Relaxed structures: MnZn3

Films of MnZn3 with (0001) faces were cut to different thicknesses. Each has the bulk's composition, and bare surfaces. The in-plane lattice was held at the bulk's, and all atoms relaxed.

MnZn3 (P63/mmc), spin-polarized, relaxed in PBE (VASP):
{"group": "P6_3/mmc", "cell": {"a": 5.483, "c": 4.342}, "sites": [["Mn", "2d", "1/3", "2/3", 0.75], ["Zn", "6h", 0.1683, 0.3365, 0.25]]}

The (0001) surface of MnZn3 (P63/mmc), 4.3 Å film, spin-polarized, relaxed in PBE (VASP):
8
Lattice="5.4834 0 0 -2.7417 4.7487 0 0 0 15.1708" pbc="T T F"
Zn 1.315 0.759 6.294
Zn 4.168 0.759 6.294
Zn 2.742 3.23 6.294
Mn 0 3.166 6.858
Mn 2.742 1.583 8.313
Zn 0 1.519 8.877
Zn -1.426 3.989 8.877
Zn 1.426 3.989 8.877

The (0001) surface of MnZn3 (P63/mmc), 6.5 Å film, spin-polarized, relaxed in PBE (VASP):
12
Lattice="5.4834 0 0 -2.7417 4.7487 0 0 0 17.3416" pbc="T T F"
Zn 1.352 0.78 6.377
Zn 4.132 0.78 6.377
Zn 2.742 3.188 6.377
Mn 0 3.166 6.453
Zn 0 1.582 8.671
Mn 2.742 1.583 8.671
Zn -1.372 3.958 8.671
Zn 1.372 3.958 8.671
Mn 0 3.166 10.889
Zn 1.352 0.78 10.964
Zn 4.132 0.78 10.964
Zn 2.742 3.188 10.964

The (0001) surface of MnZn3 (P63/mmc), 8.7 Å film, spin-polarized, relaxed in PBE (VASP):
16
Lattice="5.4834 0 0 -2.7417 4.7487 0 0 0 19.5124" pbc="T T F"
Zn 1.334 0.77 6.383
Zn 4.149 0.77 6.383
Zn 2.742 3.208 6.383
Mn 0 3.166 6.494
Mn 2.742 1.583 8.54
Zn 0 1.598 8.696
Zn -1.358 3.95 8.696
Zn 1.358 3.95 8.696
Zn 1.384 0.799 10.817
Zn 4.099 0.799 10.817
Zn 2.742 3.151 10.817
Mn 0 3.166 10.972
Mn 2.742 1.583 13.019
Zn 0 1.541 13.13
Zn -1.407 3.978 13.13
Zn 1.407 3.978 13.13
